Cs2AuGaH6 (Cm)

The starting structure is a calculated one from the Alexandria database (agm004984622). Relaxed with PBEsol (GPAW) in place of PBEsol (our DFT code), this cell has a shortest distance from H to its first shell of neighbours of 1.63 Å in place of 1.59 Å, so its geometry is uncertain.

Method
Our DFT code relaxed the cell in PBEsol, with our DFT code's soft PAW datasets, plane waves to 420 eV, Gaussian smearing of 0.02 eV. That geometry also served for the hybrid HSE06 (our DFT code) and the hybrid B3LYP+SOC (our DFT code). A copy was also relaxed with the machine-learned potential PET-MAD-S 1.6.

Computing times, on virtual CPUs of a shared Intel Xeon server
Method | k-points | One run
PBEsol (our DFT code) | 5×5×6 | 75 s on 1 CPU
r2SCAN (our DFT code) | 5×5×6 | 66 s on 1 CPU
TASK (GPAW) | 5×5×6 | not given
HSE06 (our DFT code) | 3×3×3 | 69 s on 1 CPU
B3LYP+SOC (our DFT code) | 3×3×3 | 3.8 min on 2 CPUs
PET-MAD-S 1.6 | n/a | under 1 s on 1 CPU
One run is the wall time to compute the 10-atom cell from scratch, at fixed geometry with those k-points, plus any analysis of its bands, orbitals and charges, which differs between methods.

B3LYP is a global hybrid with parameters that were fitted to molecules. A review of the runs doubts the volume per atom, mean electronic permittivity, mean static permittivity and band gap from r2SCAN (our DFT code), as this method may have relaxed the cell to another structure than the given one.

Structure
The crystal is monoclinic (Cm). Its primitive cell in extended XYZ format, in Å:
10
Lattice="-4.3162 2.6775 -3.3043 4.3162 2.6775 -3.3043 0 -6.5508 0.0013" pbc="T T T"
H 0 -4.806 -1.209
H 0 -1.945 -4.341
H 0 0.604 -4.73
H 0 3.219 -5.887
H 1.345 -0.432 -2.736
H -1.345 -0.432 -2.736
Ga 0 -0.54 -3.576
Cs -2.137 2.628 -3.29
Cs 2.137 2.628 -3.29
Au 0 -3.489 -0.208

Ga has 4 H at 1.59 to 1.62 Å.

Properties
Property | Method and value
Band gap (eV) | PBEsol gives 3.26, HSE06 gives 4.31, B3LYP+SOC gives 4.65
Formation energy (eV/atom) | PBEsol gives −0.219, PET-MAD-S 1.6 gives −0.243
Volume per atom (Å³) | PBEsol gives 18.68, PET-MAD-S 1.6 gives 19.80
Mean static permittivity | PBEsol gives 10.1
Bulk modulus (GPa) | PBEsol gives 12, PET-MAD-S 1.6 gives 11
Harmonic-mean electron mass (m_e) | PBEsol gives 0.567
Harmonic-mean hole mass (m_e) | PBEsol gives 1.31
Mean electronic permittivity | PBEsol gives 3.77

In PBEsol the gap is indirect.

Stability
At 0 K, PBEsol finds no imaginary vibration at the zone centre.